Relaxed structures: KH2CoPO5

In KH2CoPO5, one P atom in 4 was replaced by Si, Ge or As. All runs used one cell of 40 atoms, in which the atoms and the lattice relaxed.

KH2CoPO5 (Pmn21), spin-polarized, relaxed in r2SCAN+rVV10:
{"group": "Pmn2_1", "cell": {"a": 5.552, "b": 8.128, "c": 4.752}, "sites": [["Co", "2a", 0, 0.9787, 0.8816], ["H", "4b", 0.1404, 0.806, 0.4541], ["K", "2a", 0, 0.5433, 0.0125], ["O", "2a", 0, 0.183, 0.1369], ["O", "2a", 0, 0.3965, 0.5169], ["O", "2a", 0, 0.7888, 0.5751], ["O", "4b", 0.2218, 0.1272, 0.5979], ["P", "2a", 0, 0.2137, 0.4537]]}

KH2CoPO5 (Pmn21), spin-polarized, relaxed in HISS:
{"group": "Pmn2_1", "cell": {"a": 5.579, "b": 8.265, "c": 4.773}, "sites": [["Co", "2a", 0, 0.9784, 0.885], ["H", "4b", 0.1389, 0.8081, 0.4563], ["K", "2a", 0, 0.5377, 0.0037], ["O", "2a", 0, 0.1768, 0.1428], ["O", "2a", 0, 0.3899, 0.5097], ["O", "2a", 0, 0.7935, 0.5756], ["O", "4b", 0.2192, 0.1275, 0.5982], ["P", "2a", 0, 0.2103, 0.4548]]}

KH2CoPO5 (Pmn21), spin-polarized, relaxed in HSE06:
{"group": "Pmn2_1", "cell": {"a": 5.606, "b": 8.301, "c": 4.799}, "sites": [["Co", "2a", 0, 0.9786, 0.884], ["H", "4b", 0.1384, 0.8087, 0.4569], ["K", "2a", 0, 0.5376, 0.0033], ["O", "2a", 0, 0.1766, 0.1423], ["O", "2a", 0, 0.3895, 0.5098], ["O", "2a", 0, 0.7924, 0.5763], ["O", "4b", 0.2195, 0.1266, 0.5984], ["P", "2a", 0, 0.2096, 0.4544]]}

Si substituting for P in KH2CoPO5 (Pmn21), 1 in 4, spin-polarized, relaxed in r2SCAN:
40
Lattice="4.7563 5.5428 0.0147 4.7563 -5.5428 0.0147 0.042 0 -8.2947" pbc="T T T"
K 9.534 0 -8.262
K 4.752 0 -8.216
O 4.705 -2.818 -7.647
O 4.705 2.818 -7.647
P 5.02 -2.785 -6.168
O 6.77 0 -6.213
P 5.02 2.785 -6.168
H 2.547 -0.779 -6.051
H 7.34 -0.778 -6.066
O 1.968 0 -6.147
H 2.547 0.779 -6.051
H 7.34 0.778 -6.066
O 6.536 -2.772 -5.946
O 6.536 2.772 -5.946
O 4.348 -1.537 -5.483
O 4.348 1.537 -5.483
O 4.354 -3.989 -5.403
O 4.354 3.989 -5.403
Co 5.332 0 -4.56
Co 0.628 0 -4.459
Co 2.952 -2.755 -4.297
Co 2.952 2.755 -4.297
O 1.945 -1.281 -3.458
O 6.786 -1.217 -3.469
O 6.786 1.217 -3.469
O 1.945 1.281 -3.458
H 5.149 -3.252 -2.899
O 4.25 0 -2.92
O 8.947 0 -2.887
H 5.149 3.252 -2.899
O 4.376 -2.699 -2.662
H 4.655 -1.753 -2.713
P 7.427 0 -2.712
H 4.655 1.753 -2.713
O 4.376 2.699 -2.662
Si 2.643 0 -2.643
O 7.07 0 -1.242
O 2.339 0 -1.087
K 7.071 -2.79 -0.633
K 7.071 2.79 -0.633

Si substituting for P in KH2CoPO5 (Pmn21), 1 in 4, spin-polarized, relaxed in PBEsol:
40
Lattice="4.7238 5.5101 0.0112 4.7238 -5.5101 0.0112 0.0478 0 -8.2999" pbc="T T T"
K 4.73 0 -8.244
O 4.659 -2.78 -7.647
O 4.659 2.78 -7.647
P 4.992 -2.759 -6.163
O 6.755 0 -6.184
P 4.992 2.759 -6.163
O 1.981 0 -6.149
O 6.513 -2.748 -5.956
H 2.561 -0.792 -6.01
H 7.328 -0.791 -6.01
H 2.561 0.792 -6.01
H 7.328 0.791 -6.01
O 6.513 2.748 -5.956
O 4.319 -3.974 -5.399
O 4.315 -1.516 -5.445
O 4.315 1.516 -5.445
O 4.319 3.974 -5.399
Co 5.33 0 -4.588
Co 0.611 0 -4.541
Co 2.924 -2.739 -4.278
Co 2.924 2.739 -4.278
O 1.906 -1.286 -3.476
O 6.729 -1.214 -3.496
O 6.729 1.214 -3.496
O 1.906 1.286 -3.476
H 5.116 -3.229 -2.947
O 4.232 0 -2.939
O 8.907 0 -2.884
H 5.116 3.229 -2.947
H 4.607 -1.692 -2.764
H 4.607 1.692 -2.764
O 4.339 -2.661 -2.686
Si 2.614 0 -2.662
P 7.391 0 -2.722
O 4.339 2.661 -2.686
O 7.004 0 -1.25
O 2.322 0 -1.095
K 7.021 -2.778 -0.643
K 7.021 2.778 -0.643
K 9.432 0 -0.002

Si substituting for P in KH2CoPO5 (Pmn21), 1 in 4, spin-polarized, relaxed in r2SCAN+rVV10:
40
Lattice="4.7294 5.5165 0.0133 4.7294 -5.5165 0.0133 0.044 0 -8.2116" pbc="T T T"
K 9.465 0 -8.156
K 4.716 0 -8.12
O 4.669 -2.797 -7.604
O 4.669 2.797 -7.604
O 6.738 0 -6.159
P 4.991 -2.772 -6.127
O 1.965 0 -6.093
P 4.991 2.772 -6.127
H 2.545 -0.78 -6.006
H 7.31 -0.779 -6.02
H 2.545 0.78 -6.006
H 7.31 0.779 -6.02
O 6.507 -2.759 -5.909
O 6.507 2.759 -5.909
O 4.327 -3.979 -5.367
O 4.321 -1.527 -5.434
O 4.321 1.527 -5.434
O 4.327 3.979 -5.367
Co 5.308 0 -4.514
Co 0.627 0 -4.418
Co 2.944 -2.742 -4.254
Co 2.944 2.742 -4.254
O 1.929 -1.281 -3.413
O 6.743 -1.216 -3.425
O 6.743 1.216 -3.425
O 1.929 1.281 -3.413
H 5.136 -3.249 -2.864
O 4.229 0 -2.871
H 5.136 3.249 -2.864
O 8.902 0 -2.841
H 4.641 -1.748 -2.67
P 7.383 0 -2.667
H 4.641 1.748 -2.67
O 4.36 -2.695 -2.628
Si 2.623 0 -2.597
O 4.36 2.695 -2.628
O 7.02 0 -1.2
O 2.312 0 -1.045
K 7.014 -2.772 -0.649
K 7.014 2.772 -0.649

Ge substituting for P in KH2CoPO5 (Pmn21), 1 in 4, spin-polarized, relaxed in r2SCAN:
40
Lattice="4.7778 5.5634 0.0225 4.7778 -5.5634 0.0225 0.0289 0 -8.3265" pbc="T T T"
K 4.802 0 -8.199
K 9.523 0 -8.245
O 4.72 -2.802 -7.672
O 4.72 2.802 -7.672
P 5.021 -2.763 -6.188
O 1.974 0 -6.161
O 6.816 0 -6.192
P 5.021 2.763 -6.188
H 2.558 -0.778 -6.079
H 2.558 0.778 -6.079
O 6.533 -2.755 -5.951
H 7.382 -0.778 -6.028
H 7.382 0.778 -6.028
O 6.533 2.755 -5.951
O 4.337 -1.519 -5.509
O 4.337 1.519 -5.509
O 4.34 -3.979 -5.445
O 4.34 3.979 -5.445
Co 0.599 0 -4.582
Co 5.395 0 -4.523
Co 2.955 -2.766 -4.303
Co 2.955 2.766 -4.303
O 1.872 -1.36 -3.498
O 6.827 -1.209 -3.498
O 6.827 1.209 -3.498
O 1.872 1.36 -3.498
H 5.142 -3.297 -2.929
O 4.363 0 -2.909
O 8.994 0 -2.904
H 5.142 3.297 -2.929
O 4.386 -2.706 -2.703
H 4.718 -1.78 -2.743
P 7.483 0 -2.73
H 4.718 1.78 -2.743
O 4.386 2.706 -2.703
Ge 2.627 0 -2.608
O 7.109 0 -1.262
O 2.342 0 -0.93
K 7.112 -2.778 -0.583
K 7.112 2.778 -0.583

Ge substituting for P in KH2CoPO5 (Pmn21), 1 in 4, spin-polarized, relaxed in PBEsol:
40
Lattice="4.74 5.5354 0.0226 4.74 -5.5354 0.0226 0.0285 0 -8.3437" pbc="T T T"
K 4.754 0 -8.215
K 9.453 0 -8.245
O 4.669 -2.776 -7.682
O 4.669 2.776 -7.682
P 4.99 -2.757 -6.194
O 1.984 0 -6.158
O 6.757 0 -6.194
P 4.99 2.757 -6.194
O 6.51 -2.739 -5.979
H 2.57 -0.789 -6.028
H 7.327 -0.791 -6.009
H 2.57 0.789 -6.028
H 7.327 0.791 -6.009
O 6.51 2.739 -5.979
O 4.313 -3.986 -5.452
O 4.303 -1.517 -5.481
O 4.303 1.517 -5.481
O 4.313 3.986 -5.452
Co 0.582 0 -4.599
Co 5.353 0 -4.542
Co 2.929 -2.761 -4.317
Co 2.929 2.761 -4.317
O 1.828 -1.358 -3.543
O 6.768 -1.212 -3.515
O 6.768 1.212 -3.515
O 1.828 1.358 -3.543
H 5.114 -3.274 -2.975
H 5.114 3.274 -2.975
O 4.338 0 -2.917
O 8.943 0 -2.897
H 4.652 -1.734 -2.78
H 4.652 1.734 -2.78
O 4.34 -2.686 -2.724
P 7.426 0 -2.732
O 4.34 2.686 -2.724
Ge 2.585 0 -2.63
O 7.04 0 -1.26
O 2.309 0 -0.941
K 7.059 -2.768 -0.588
K 7.059 2.768 -0.588

Ge substituting for P in KH2CoPO5 (Pmn21), 1 in 4, spin-polarized, relaxed in r2SCAN+rVV10:
40
Lattice="4.7517 5.5369 0.0197 4.7517 -5.5369 0.0197 0.0332 0 -8.241" pbc="T T T"
K 4.774 0 -8.106
K 9.459 0 -8.146
O 4.687 -2.789 -7.628
O 4.687 2.789 -7.628
P 4.995 -2.75 -6.147
O 1.967 0 -6.106
O 6.787 0 -6.141
P 4.995 2.75 -6.147
H 2.552 -0.779 -6.036
H 7.355 -0.779 -5.982
H 2.552 0.779 -6.036
H 7.355 0.779 -5.982
O 6.507 -2.742 -5.913
O 6.507 2.742 -5.913
O 4.312 -1.507 -5.466
O 4.312 1.507 -5.466
O 4.316 -3.967 -5.402
O 4.316 3.967 -5.402
Co 0.599 0 -4.535
Co 5.37 0 -4.481
Co 2.949 -2.752 -4.259
Co 2.949 2.752 -4.259
O 1.858 -1.36 -3.452
O 6.79 -1.209 -3.455
O 6.79 1.209 -3.455
O 1.858 1.36 -3.452
H 5.13 -3.287 -2.891
O 4.345 0 -2.861
O 8.955 0 -2.856
H 5.13 3.287 -2.891
O 4.371 -2.695 -2.666
H 4.702 -1.767 -2.699
P 7.444 0 -2.686
H 4.702 1.767 -2.699
O 4.371 2.695 -2.666
Ge 2.611 0 -2.561
O 7.063 0 -1.222
O 2.318 0 -0.887
K 7.056 -2.759 -0.605
K 7.056 2.759 -0.605

Ge substituting for P in KH2CoPO5 (Pmn21), 1 in 4, spin-polarized, relaxed in HSE06:
40
Lattice="4.8007 5.5854 0.016 4.8007 -5.5854 0.016 0.0407 0 -8.4322" pbc="T T T"
K 4.868 0 -8.369
O 4.776 -2.83 -7.732
O 4.776 2.83 -7.732
O 6.87 0 -6.31
P 5.026 -2.769 -6.241
O 1.98 0 -6.227
P 5.026 2.769 -6.241
H 2.567 -0.771 -6.142
H 7.434 -0.773 -6.136
H 2.567 0.771 -6.142
H 7.434 0.773 -6.136
O 6.529 -2.758 -5.961
O 6.529 2.758 -5.961
O 4.324 -1.53 -5.593
O 4.324 1.53 -5.593
O 4.331 -3.967 -5.493
O 4.331 3.967 -5.493
Co 0.594 0 -4.635
Co 5.437 0 -4.623
Co 2.96 -2.785 -4.359
Co 2.96 2.785 -4.359
O 1.926 -1.378 -3.535
O 6.895 -1.21 -3.544
O 6.895 1.21 -3.544
O 1.926 1.378 -3.535
H 5.17 -3.261 -2.991
O 4.397 0 -2.95
O 9.051 0 -2.954
H 5.17 3.261 -2.991
O 4.404 -2.684 -2.785
H 4.707 -1.745 -2.814
P 7.543 0 -2.781
H 4.707 1.745 -2.814
O 4.404 2.684 -2.785
Ge 2.671 0 -2.663
O 7.174 0 -1.315
O 2.374 0 -0.985
K 7.172 -2.804 -0.573
K 7.172 2.804 -0.573
K 9.583 0 0.008

As substituting for P in KH2CoPO5 (Pmn21), 1 in 4, spin-polarized, relaxed in r2SCAN:
40
Lattice="4.7895 5.6078 0.0139 4.7895 -5.6078 0.0139 0.0437 0 -8.288" pbc="T T T"
K 4.838 0 -8.195
K 9.541 0 -8.144
O 4.753 -2.738 -7.67
O 4.753 2.738 -7.67
P 5.059 -2.786 -6.185
O 1.998 0 -6.156
O 6.887 0 -6.185
P 5.059 2.786 -6.185
H 2.569 -0.782 -6.052
H 2.569 0.782 -6.052
O 6.573 -2.803 -5.957
H 7.46 -0.779 -6.042
H 7.46 0.779 -6.042
O 6.573 2.803 -5.957
O 4.369 -4.035 -5.523
O 4.369 4.035 -5.523
O 4.4 -1.572 -5.425
O 4.4 1.572 -5.425
Co 0.52 0 -4.582
Co 5.45 0 -4.602
Co 2.985 -2.814 -4.322
Co 2.985 2.814 -4.322
O 1.875 -1.333 -3.428
O 6.802 -1.225 -3.398
O 6.802 1.225 -3.398
O 1.875 1.333 -3.428
H 5.093 -3.421 -2.864
O 4.281 0 -2.879
O 8.98 0 -2.893
H 5.093 3.421 -2.864
H 4.829 -1.883 -2.781
H 4.829 1.883 -2.781
O 4.399 -2.754 -2.679
P 7.466 0 -2.676
O 4.399 2.754 -2.679
As 2.617 0 -2.63
O 7.149 0 -1.19
O 2.31 0 -0.995
K 7.133 -2.757 -0.625
K 7.133 2.757 -0.625

As substituting for P in KH2CoPO5 (Pmn21), 1 in 4, spin-polarized, relaxed in PBEsol:
40
Lattice="4.764 5.5697 0.0195 4.764 -5.5697 0.0195 0.0338 0 -8.2779" pbc="T T T"
K 4.798 0 -8.159
K 9.468 0 -8.144
O 4.7 -2.747 -7.647
O 4.7 2.747 -7.647
P 5.023 -2.77 -6.156
O 6.853 0 -6.186
P 5.023 2.77 -6.156
O 2.014 0 -6.118
H 2.587 -0.795 -5.967
H 7.421 -0.789 -5.981
H 2.587 0.795 -5.967
H 7.421 0.789 -5.981
O 6.541 -2.792 -5.941
O 6.541 2.792 -5.941
O 4.32 -4.011 -5.459
O 4.32 4.011 -5.459
O 4.356 -1.543 -5.405
O 4.356 1.543 -5.405
Co 0.535 0 -4.62
Co 5.399 0 -4.606
Co 2.957 -2.81 -4.28
Co 2.957 2.81 -4.28
O 1.852 -1.34 -3.454
O 6.751 -1.219 -3.453
O 6.751 1.219 -3.453
O 1.852 1.34 -3.454
H 5.088 -3.401 -2.903
O 4.282 0 -2.862
O 8.945 0 -2.904
H 5.088 3.401 -2.903
H 4.775 -1.838 -2.802
H 4.775 1.838 -2.802
O 4.373 -2.74 -2.685
P 7.428 0 -2.704
O 4.373 2.74 -2.685
As 2.601 0 -2.637
O 7.083 0 -1.217
O 2.281 0 -0.995
K 7.094 -2.74 -0.584
K 7.094 2.74 -0.584

As substituting for P in KH2CoPO5 (Pmn21), 1 in 4, spin-polarized, relaxed in r2SCAN+rVV10:
40
Lattice="4.762 5.5791 0.0117 4.762 -5.5791 0.0117 0.047 0 -8.2055" pbc="T T T"
K 4.802 0 -8.096
K 9.476 0 -8.058
O 4.716 -2.729 -7.627
O 4.716 2.729 -7.627
P 5.03 -2.773 -6.145
O 1.996 0 -6.1
O 6.855 0 -6.138
P 5.03 2.773 -6.145
H 2.57 -0.783 -6.005
H 7.429 -0.78 -6
H 2.57 0.783 -6.005
H 7.429 0.78 -6
O 6.545 -2.789 -5.921
O 6.545 2.789 -5.921
O 4.343 -4.02 -5.477
O 4.343 4.02 -5.477
O 4.373 -1.558 -5.385
O 4.373 1.558 -5.385
Co 5.424 0 -4.561
Co 0.524 0 -4.536
Co 2.975 -2.8 -4.28
Co 2.975 2.8 -4.28
O 1.861 -1.333 -3.385
O 6.76 -1.225 -3.357
O 6.76 1.225 -3.357
O 1.861 1.333 -3.385
H 5.076 -3.407 -2.827
O 4.265 0 -2.835
O 8.936 0 -2.843
H 5.076 3.407 -2.827
H 4.809 -1.867 -2.738
H 4.809 1.867 -2.738
O 4.379 -2.74 -2.643
As 2.601 0 -2.586
P 7.422 0 -2.633
O 4.379 2.74 -2.643
O 7.095 0 -1.151
O 2.29 0 -0.953
K 7.076 -2.742 -0.641
K 7.076 2.742 -0.641

As substituting for P in KH2CoPO5 (Pmn21), 1 in 4, spin-polarized, relaxed in HISS:
40
Lattice="4.791 5.6082 0.0163 4.791 -5.6082 0.0163 0.0398 0 -8.3356" pbc="T T T"
K 4.859 0 -8.271
K 9.574 0 -8.221
O 4.773 -2.745 -7.687
O 4.773 2.745 -7.687
P 5.05 -2.785 -6.206
O 2.003 0 -6.167
O 6.881 0 -6.19
P 5.05 2.785 -6.206
H 2.569 -0.778 -6.082
H 7.447 -0.776 -6.07
H 2.569 0.778 -6.082
H 7.447 0.776 -6.07
O 6.548 -2.801 -5.955
O 6.548 2.801 -5.955
O 4.364 -4.023 -5.553
O 4.364 4.023 -5.553
O 4.389 -1.579 -5.471
O 4.389 1.579 -5.471
Co 0.508 0 -4.624
Co 5.429 0 -4.624
Co 2.971 -2.818 -4.337
Co 2.971 2.818 -4.337
O 1.88 -1.317 -3.434
O 6.796 -1.215 -3.407
O 6.796 1.215 -3.407
O 1.88 1.317 -3.434
H 5.089 -3.424 -2.881
O 4.255 0 -2.922
O 8.956 0 -2.943
H 5.089 3.424 -2.881
H 4.836 -1.891 -2.802
H 4.836 1.891 -2.802
O 4.405 -2.754 -2.719
As 2.613 0 -2.658
P 7.459 0 -2.7
O 4.405 2.754 -2.719
O 7.172 0 -1.218
O 2.333 0 -1.035
K 7.168 -2.76 -0.586
K 7.168 2.76 -0.586

As substituting for P in KH2CoPO5 (Pmn21), 1 in 4, spin-polarized, relaxed in HSE06:
40
Lattice="4.8181 5.6337 0.0163 4.8181 -5.6337 0.0163 0.0401 0 -8.3787" pbc="T T T"
K 4.889 0 -8.317
K 9.627 0 -8.272
O 4.801 -2.754 -7.721
O 4.801 2.754 -7.721
P 5.083 -2.798 -6.232
O 2.001 0 -6.213
O 6.922 0 -6.232
P 5.083 2.798 -6.232
H 2.57 -0.779 -6.109
H 7.493 -0.777 -6.095
H 2.57 0.779 -6.109
H 7.493 0.777 -6.095
O 6.592 -2.817 -5.987
O 6.592 2.817 -5.987
O 4.389 -4.043 -5.576
O 4.389 4.043 -5.576
O 4.42 -1.585 -5.488
O 4.42 1.585 -5.488
Co 0.511 0 -4.642
Co 5.471 0 -4.646
Co 2.994 -2.83 -4.364
Co 2.994 2.83 -4.364
O 1.887 -1.328 -3.462
O 1.887 1.328 -3.462
O 6.838 -1.222 -3.435
O 6.838 1.222 -3.435
O 9.014 0 -2.955
H 5.121 -3.422 -2.902
O 4.286 0 -2.935
H 5.121 3.422 -2.902
H 4.843 -1.89 -2.817
H 4.843 1.89 -2.817
O 4.422 -2.763 -2.724
As 2.628 0 -2.677
P 7.506 0 -2.721
O 4.422 2.763 -2.724
O 7.211 0 -1.232
O 2.345 0 -1.041
K 7.21 -2.772 -0.584
K 7.21 2.772 -0.584
